Relaxed structures: InGaAsBi

One point defect at a time was put into InGaAsBi: As vacancy; Bi-on-As antisite; As-on-Bi antisite. The perfect cell has 28 atoms. Its lattice was held, and the atoms relaxed.

A neutral As vacancy in InGaAsBi (R3m), 28-atom cell, relaxed in PBEsol:
{"group": "R3", "cell": {"a": 11.614, "c": 21.459}, "sites": [["As", "9b", 0.0439, 0.2375, 0.9049], ["As", "9b", 0.1406, 0.7114, 0.2395], ["Bi", "3a", 0, 0, 0.7321], ["Bi", "9b", 0.0376, 0.2016, 0.389], ["Bi", "9b", 0.1439, 0.7151, 0.7356], ["Ga", "3a", 0, 0, 0.2748], ["Ga", "9b", 0.0477, 0.2422, 0.0196], ["Ga", "9b", 0.1452, 0.7237, 0.354], ["In", "3a", 0, 0, 0.8672], ["In", "9b", 0.044, 0.2332, 0.5291], ["In", "9b", 0.1535, 0.7129, 0.8747]]}

A neutral Bi-on-As antisite in InGaAsBi (R3m), 28-atom cell, relaxed in PBEsol:
{"group": "R3", "cell": {"a": 11.614, "c": 21.459}, "sites": [["As", "9b", 0.0444, 0.234, 0.9041], ["As", "9b", 0.1437, 0.7098, 0.2348], ["Bi", "3a", 0, 0, 0.2362], ["Bi", "3a", 0, 0, 0.7283], ["Bi", "9b", 0.0501, 0.2432, 0.396], ["Bi", "9b", 0.1422, 0.7166, 0.7274], ["Ga", "3a", 0, 0, 0.3609], ["Ga", "9b", 0.0498, 0.2385, 0.018], ["Ga", "9b", 0.1435, 0.713, 0.3485], ["In", "3a", 0, 0, 0.8638], ["In", "9b", 0.0443, 0.2389, 0.5301], ["In", "9b", 0.1298, 0.7187, 0.8614]]}

A neutral Bi-on-As antisite in InGaAsBi (R3m), 28-atom cell, relaxed in r2SCAN:
{"group": "R3", "cell": {"a": 11.651, "c": 21.555}, "sites": [["As", "9b", 0.0432, 0.8103, 0.4314], ["As", "9b", 0.1438, 0.4326, 0.7625], ["Bi", "3a", 0, 0, 0.2719], ["Bi", "3a", 0, 0, 0.7639], ["Bi", "9b", 0.0494, 0.8085, 0.9395], ["Bi", "9b", 0.1403, 0.424, 0.2706], ["Ga", "3a", 0, 0, 0.6395], ["Ga", "9b", 0.0466, 0.8102, 0.318], ["Ga", "9b", 0.1443, 0.4283, 0.6488], ["In", "3a", 0, 0, 0.1363], ["In", "9b", 0.0518, 0.7965, 0.8054], ["In", "9b", 0.1389, 0.4279, 0.1365]]}

A neutral As-on-Bi antisite in InGaAsBi (R3m), 28-atom cell, relaxed in PBEsol:
{"group": "R3", "cell": {"a": 11.614, "c": 21.459}, "sites": [["As", "3a", 0, 0, 0.1563], ["As", "3a", 0, 0, 0.6652], ["As", "9b", 0.0471, 0.2355, 0.3297], ["As", "9b", 0.1448, 0.7122, 0.667], ["Bi", "9b", 0.0513, 0.2428, 0.8223], ["Bi", "9b", 0.143, 0.7191, 0.1577], ["Ga", "3a", 0, 0, 0.7794], ["Ga", "9b", 0.0515, 0.2377, 0.4448], ["Ga", "9b", 0.1563, 0.7092, 0.7821], ["In", "3a", 0, 0, 0.2837], ["In", "9b", 0.0458, 0.2373, 0.9579], ["In", "9b", 0.1406, 0.7126, 0.2937]]}

A neutral As-on-Bi antisite in InGaAsBi (R3m), 28-atom cell, relaxed in r2SCAN:
{"group": "R3", "cell": {"a": 11.651, "c": 21.555}, "sites": [["As", "3a", 0, 0, 0.3347], ["As", "3a", 0, 0, 0.844], ["As", "9b", 0.0457, 0.8116, 0.9995], ["As", "9b", 0.145, 0.4311, 0.3368], ["Bi", "9b", 0.0523, 0.8096, 0.5092], ["Bi", "9b", 0.1417, 0.424, 0.8442], ["Ga", "3a", 0, 0, 0.2207], ["Ga", "9b", 0.0427, 0.8229, 0.8847], ["Ga", "9b", 0.1469, 0.4289, 0.222], ["In", "3a", 0, 0, 0.7162], ["In", "9b", 0.0459, 0.8072, 0.3731], ["In", "9b", 0.142, 0.4294, 0.7086]]}
